Sr4Ca4Si3Ge (I4mm)

Sr4Ca4Si3Ge was modelled from SrCaGe (P4/nmm) by replacing 75% of the Ge by Si in an ordered pattern.

How was it computed?
The geometry is from r2SCAN (VASP, 500 eV cutoff) under symmetry constraints. Single-point runs followed with the hybrid HSE06 (VASP). Values from PBEsol (Quantum ESPRESSO) and the machine-learned potential SevenNet-l3i5 follow a separate relaxation.

Computing times, on virtual CPUs of a shared Intel Xeon server
Method | k-points | One run
r2SCAN (VASP) | 4×4×4 | not given
PBEsol (Quantum ESPRESSO) | 4×4×4 | 3.8 min on 4 CPUs
HSE06 (VASP) | 2×2×2 | not given
HSE03 (VASP) | 2×2×2 | not given
SevenNet-l3i5 | n/a | under 1 s on 1 CPU
One run is the wall time to compute the 12-atom cell from scratch, at fixed geometry with those k-points, plus any analysis of its bands, orbitals and charges, which differs between methods.

Where are the atoms?
{"space_group": "I4mm (No. 107)", "abc_angstrom": [6.983, 6.983, 15.485], "angles": [90, 90, 90], "sites": [["Ca", "8c", 0.2498, 0.2498, 0.2501], ["Si", "2a", 0, 0, 0.1361], ["Ge", "2a", 0, 0, 0.6357], ["Si", "4b", 0, 0.5, 0.364], ["Sr", "2a", 0, 0, 0.9331], ["Sr", "2a", 0, 0, 0.4331], ["Sr", "4b", 0, 0.5, 0.0668]]}

What does the calculation predict?
Band gap (eV): r2SCAN gives 0.63, HSE06 gives 0.87, PBEsol gives 0.28
Formation energy (eV/atom): r2SCAN gives −0.538, PBEsol gives −0.468, SevenNet-l3i5 gives −0.464
Volume per atom (Å³): r2SCAN gives 31.46, PBEsol gives 30.31, SevenNet-l3i5 gives 31.68
Bulk modulus (GPa): r2SCAN gives 34, PBEsol gives 34, SevenNet-l3i5 gives 33
Harmonic-mean electron mass (m_e): r2SCAN gives 0.386
Harmonic-mean hole mass (m_e): r2SCAN gives 0.42

In r2SCAN the gap is indirect; the valence edge is mainly Si p and Ge p.

What is known of its stability?
At 0 K, PBEsol finds no imaginary vibration at the zone centre.